Relaxed structures: ScMnGe

In ScMnGe, every Ge atom was replaced by Si, Sn or Pb. Each began in the structure of ScMnGe, and the atoms and the lattice relaxed within its symmetry.

ScMnGe (Pnma), spin-polarized, relaxed in PBEsol:
{"group": "Pnma", "cell": {"a": 6.653, "b": 3.737, "c": 7.666}, "sites": [["Ge", "4c", 0.2364, 0.75, 0.6316], ["Mn", "4c", 0.1284, 0.25, 0.4432], ["Sc", "4c", 0.0323, 0.25, 0.8237]]}

ScMnSi (Pnma), held on the lattice of ScMnGe, spin-polarized, relaxed in PBEsol:
{"group": "Pnma", "cell": {"a": 6.654, "b": 3.737, "c": 7.666}, "sites": [["Mn", "4c", 0.1345, 0.25, 0.4409], ["Sc", "4c", 0.0267, 0.25, 0.8228], ["Si", "4c", 0.2271, 0.75, 0.6275]]}
